Computed properties of NiIn5 (Pmma)

The starting structure is a calculated one from the Alexandria database (agm005546756).

r2SCAN: meta-GGA DFT (VASP), gave the structure
HSE06: hybrid DFT (VASP), at the r2SCAN geometry
PBEsol: plane-wave DFT (VASP), relaxed for itself
MACE-MPA-0: machine-learned potential, relaxed for itself

Computing times, on virtual CPUs of a shared Intel Xeon server
Method | k-points | One run
r2SCAN (VASP) | 4×8×4 | not given
r2SCAN (GPAW) | 4×8×4 | 8.9 min on 8 CPUs
PBEsol (VASP) | 4×8×4 | not given
SCAN (VASP) | 4×8×4 | not given
HSE06 (VASP) | 4×8×4 | not given
MACE-MPA-0 | n/a | under 1 s on 1 CPU
One run is the wall time to compute the 12-atom cell from scratch, at fixed geometry with those k-points, plus any analysis of its bands, orbitals and charges, which differs between methods. HSE06 (VASP) takes its exact exchange from every second k-point along each axis.

A machine-learned potential finds that this structure, once disturbed, distorts and gains at least 8 meV per atom. The properties listed below are for a state with no moment on Ni. HSE06 tends to make a metal's bands too wide and its moments too large, so a GGA is often nearer to measurement. The density of states is a broadened average over interpolated bands, and can be 20% or more from the value at the Fermi level itself.

Orthorhombic, Pmma (No. 51), with a = 8.700 Å, b = 4.248 Å, c = 7.256 Å
Ni 2e (1/4, 0, 0.195)
In 2a (0, 0, 0), 2e (1/4, 0, 0.563), 2f (3/4, 1/2, 0.098), 4j (0.068, 1/2, 0.310)

At 0 K, MACE-MPA-0 finds it unstable, with imaginary vibration in a supercell of 24 atoms (down to 26i cm⁻¹).

Method | Formation energy (eV/atom) | Volume per atom (Å³) | Bulk modulus (GPa) | Density of states within 0.4 eV of E_F (states/eV per atom)
r2SCAN | −0.071 | 22.35 | n/a | 0.39
HSE06 | n/a | n/a | n/a | 0.33
PBEsol | −0.057 | 21.81 | n/a | 0.42
MACE-MPA-0 | −0.037 | 23.13 | 48 | n/a

It has no band gap in r2SCAN, and the states at the Fermi level are mainly In p, Ni d and In s. It has none in HSE06 either.